Computed properties of SrVP2 (I4/mmm)

This crystal was modelled from SrVBi2 (I4/mmm; itself made from BaMnBi2 by substitution) by replacing Bi by P.

Our DFT code relaxed the cell in PBEsol, with our DFT code's soft PAW datasets, plane waves to 420 eV, Gaussian smearing of 0.1 eV. A copy was also relaxed with the machine-learned potential PET-OMat-S.

Computing times, on virtual CPUs of a shared Intel Xeon (Granite Rapids) server
Method | k-points | One run
PBEsol (our DFT code) | 9×9×9 | 37 s on 1 CPU
TPSS (VASP) | 9×9×9 | not given
PET-OMat-S | n/a | under 1 s on 1 CPU
One run is the wall time to compute the 8-atom cell from scratch, at fixed geometry with those k-points, plus any analysis of its bands, orbitals and charges, which differs between methods.

The cell's proportions changed by 26% as it relaxed. A machine-learned potential finds that this structure, once disturbed, distorts and gains at least 56 meV per atom. The density of states is a broadened average over interpolated bands, and can be 20% or more from the value at the Fermi level itself. PBEsol: This metal's phonons change too much with the k-mesh or smearing to give. The formation energy's elemental references include orthorhombic P.

The crystal is tetragonal (I4/mmm). Its primitive cell in extended XYZ format, in Å:
8
Lattice="0 -3.6498 0 -3.6498 0 0 1.8249 -1.8249 -11.3534" pbc="T T T"
V -1.825 -3.65 -5.677
V 0 -1.825 -5.677
Sr 0 -3.65 -2.504
Sr -1.825 -1.825 -8.849
P -1.825 0 0
P 0 -1.825 0
P 0 -3.65 -7.246
P -1.825 -1.825 -4.108

At 0 K, PBEsol finds it unstable, with imaginary vibration at the zone centre (down to 418i cm⁻¹).

Property | PBEsol | PET-OMat-S
Formation energy (eV/atom) | −0.804 | −0.754
Volume per atom (Å³) | 18.90 | 19.77
Bulk modulus (GPa) | 84 | 73
Density of states at E_F (states/eV per atom) | 0.57 | n/a
Shear modulus (GPa) | 40 | 44

It has no band gap in PBEsol, and the states at the Fermi level are mainly V d and P p.